Crystal record: Ba2YO4 (I4/mmm)

This crystal was modelled from Ba2InO4 (I4/mmm) by replacing In by Y.

We optimised the atoms and lattice with plane-wave r2SCAN, keeping the symmetry. For comparison we relaxed it with the hybrid HSE06, PBEsol and the machine-learned potential SevenNet-0.

Computing times, on virtual CPUs of a shared AMD EPYC server
Method | k-points | One run
r2SCAN | 9×9×9 | 67 s on 1 CPU
PBEsol | 9×9×9 | 86 s on 1 CPU
r2SCAN+SOC | 9×9×9 | 1.9 min on 1 CPU
HSE06 | 7×7×7 | 70 s on 4 CPUs
HSEsol | 7×7×7 | 60 s on 4 CPUs
SevenNet-0 | n/a | under 1 s on 1 CPU
One run is the wall time to compute the 7-atom cell from scratch, at fixed geometry with those k-points, plus any analysis of its bands, orbitals and charges, which differs between methods.

A machine-learned potential finds that this structure, once disturbed, distorts and gains at least 11 meV per atom. HSE06 tends to make a metal's bands too wide and its moments too large, so a GGA is often nearer to measurement. The density of states is a broadened average over interpolated bands, and can be 20% or more from the value at the Fermi level itself.

Tetragonal, I4/mmm (No. 139), with a = 4.386 Å, c = 13.418 Å
O 4c (0, 1/2, 0), 4e (0, 0, 0.1687)
Y 2a (0, 0, 0)
Ba 4e (0, 0, 0.3563)

At 0 K, PBEsol finds no imaginary vibration at the zone centre, though SevenNet-0 finds it unstable, with imaginary vibration in a supercell of 28 atoms (down to 61i cm⁻¹).

Property | Method and value
Formation energy (eV/atom) | r2SCAN gives −2.899, HSE06 gives −2.615, PBEsol gives −2.737, SevenNet-0 gives −2.724
Volume per atom (Å³) | r2SCAN gives 18.43, HSE06 gives 18.33, PBEsol gives 17.93, SevenNet-0 gives 19.03
Bulk modulus (GPa) | PBEsol gives 88, SevenNet-0 gives 82
Density of states at E_F (states/eV per atom) | r2SCAN gives 1.29, HSE06 gives 0.86, PBEsol gives 1.21
Shear modulus (GPa) | PBEsol gives 43, SevenNet-0 gives 40
Debye temperature from elasticity (K) | PBEsol gives 349, SevenNet-0 gives 342
Highest phonon at Γ (cm⁻¹) | PBEsol gives 536, SevenNet-0 gives 467

It has no band gap in r2SCAN, and the states at the Fermi level are mainly O p. It has none in HSE06 or HSEsol either.